Relaxed structures: Ta4NbC5

Biaxial strain was applied to Ta4NbC5 in the (0001) plane. Positive strain is tensile. Indices refer to the conventional cell of the ordered crystal (R-3m). On the cubic axes of the simpler crystal in which Nb and Ta aren't told apart, (0001) is of the type {111}. The atoms and the rest of the lattice relaxed, so that the only stress is the imposed one.

Ta4NbC5 (R-3m), relaxed in LDA (VASP):
{"group": "R-3m", "cell": {"a": 3.13, "c": 38.326}, "sites": [["C", "3b", 0, 0, 0.5], ["C", "6c", 0, 0, 0.1], ["C", "6c", 0, 0, 0.2996], ["Nb", "3a", 0, 0, 0], ["Ta", "6c", 0, 0, 0.1999], ["Ta", "6c", 0, 0, 0.3999]]}

Ta4NbC5 (R-3m), +1% biaxial strain in the (0001) plane, relaxed in LDA (VASP):
{"group": "R-3m", "cell": {"a": 3.161, "c": 38.037}, "sites": [["C", "3b", 0, 0, 0.5], ["C", "6c", 0, 0, 0.1], ["C", "6c", 0, 0, 0.2996], ["Nb", "3a", 0, 0, 0], ["Ta", "6c", 0, 0, 0.1999], ["Ta", "6c", 0, 0, 0.3999]]}

Ta4NbC5 (R-3m), +2% biaxial strain in the (0001) plane, relaxed in LDA (VASP):
{"group": "R-3m", "cell": {"a": 3.192, "c": 37.761}, "sites": [["C", "3b", 0, 0, 0.5], ["C", "6c", 0, 0, 0.1], ["C", "6c", 0, 0, 0.2996], ["Nb", "3a", 0, 0, 0], ["Ta", "6c", 0, 0, 0.1999], ["Ta", "6c", 0, 0, 0.3999]]}

Ta4NbC5 (R-3m), +3% biaxial strain in the (0001) plane, relaxed in LDA (VASP):
{"group": "R-3m", "cell": {"a": 3.224, "c": 37.488}, "sites": [["C", "3b", 0, 0, 0.5], ["C", "6c", 0, 0, 0.1], ["C", "6c", 0, 0, 0.2996], ["Nb", "3a", 0, 0, 0], ["Ta", "6c", 0, 0, 0.1999], ["Ta", "6c", 0, 0, 0.3999]]}

Ta4NbC5 (R-3m), +3% biaxial strain in the (0001) plane, other dimensions held, relaxed in LDA (VASP):
{"group": "R-3m", "cell": {"a": 3.224, "c": 38.327}, "sites": [["C", "3b", 0, 0, 0.5], ["C", "6c", 0, 0, 0.1], ["C", "6c", 0, 0, 0.2995], ["Nb", "3a", 0, 0, 0], ["Ta", "6c", 0, 0, 0.1998], ["Ta", "6c", 0, 0, 0.3999]]}
